Relaxed structures: Zr2Si

In Zr2Si, every Zr atom was replaced by Sc or Nb. Each began in the structure of Zr2Si, and the atoms and the lattice relaxed within its symmetry.

Zr2Si (I4/mcm), relaxed in MS0 (VASP):
{"group": "I4/mcm", "cell": {"a": 6.623, "c": 5.303}, "sites": [["Si", "4a", 0, 0, 0.25], ["Zr", "8h", 0.1577, 0.3423, 0.5]]}

Zr2Si (I4/mcm), relaxed in BLYP (SIESTA):
{"group": "I4/mcm", "cell": {"a": 6.716, "c": 5.394}, "sites": [["Si", "4a", 0, 0, 0.25], ["Zr", "8h", 0.1575, 0.3425, 0.5]]}

Sc2Si (I4/mcm), relaxed in r2SCAN (VASP):
{"group": "I4/mcm", "cell": {"a": 6.657, "c": 5.526}, "sites": [["Sc", "8h", 0.1687, 0.3313, 0], ["Si", "4a", 0, 0, 0.25]]}

Sc2Si (I4/mcm), relaxed in PBEsol (VASP):
{"group": "I4/mcm", "cell": {"a": 6.586, "c": 5.46}, "sites": [["Sc", "8h", 0.168, 0.332, 0], ["Si", "4a", 0, 0, 0.25]]}

Sc2Si (I4/mcm), relaxed in MS0 (VASP):
{"group": "I4/mcm", "cell": {"a": 6.673, "c": 5.568}, "sites": [["Sc", "8h", 0.1685, 0.3315, 0], ["Si", "4a", 0, 0, 0.25]]}

Nb2Si (I4/mcm), relaxed in LDA (GPAW):
{"group": "I4/mcm", "cell": {"a": 6.085, "c": 5.071}, "sites": [["Nb", "8h", 0.1622, 0.3378, 0], ["Si", "4a", 0, 0, 0.25]]}

Nb2Si (I4/mcm), relaxed in MS0 (VASP):
{"group": "I4/mcm", "cell": {"a": 6.149, "c": 5.14}, "sites": [["Nb", "8h", 0.1642, 0.3358, 0], ["Si", "4a", 0, 0, 0.25]]}

Nb2Si (I4/mcm), relaxed in HSE06 (VASP):
{"group": "I4/mcm", "cell": {"a": 6.161, "c": 5.081}, "sites": [["Nb", "8h", 0.1645, 0.3355, 0], ["Si", "4a", 0, 0, 0.25]]}

Nb2Si (I4/mcm), relaxed in BLYP (SIESTA):
{"group": "I4/mcm", "cell": {"a": 6.252, "c": 5.258}, "sites": [["Nb", "8h", 0.1622, 0.3378, 0], ["Si", "4a", 0, 0, 0.25]]}

Nb2Si (I4/mcm), held on the lattice of Zr2Si, relaxed in r2SCAN (VASP):
{"group": "I4/mcm", "cell": {"a": 6.632, "c": 5.292}, "sites": [["Nb", "8h", 0.1684, 0.3316, 0.5], ["Si", "4a", 0, 0, 0.25]]}

Nb2Si (I4/mcm), held on the lattice of Zr2Si, relaxed in PBEsol (VASP):
{"group": "I4/mcm", "cell": {"a": 6.559, "c": 5.264}, "sites": [["Nb", "8h", 0.1671, 0.3329, 0.5], ["Si", "4a", 0, 0, 0.25]]}

Nb2Si (I4/mcm), held on the lattice of Zr2Si, relaxed in LDA (GPAW):
{"group": "I4/mcm", "cell": {"a": 6.492, "c": 5.234}, "sites": [["Nb", "8h", 0.1666, 0.3334, 0.5], ["Si", "4a", 0, 0, 0.25]]}

Nb2Si (I4/mcm), held on the lattice of Zr2Si, relaxed in MS0 (VASP):
{"group": "I4/mcm", "cell": {"a": 6.623, "c": 5.303}, "sites": [["Nb", "8h", 0.1691, 0.3309, 0.5], ["Si", "4a", 0, 0, 0.25]]}
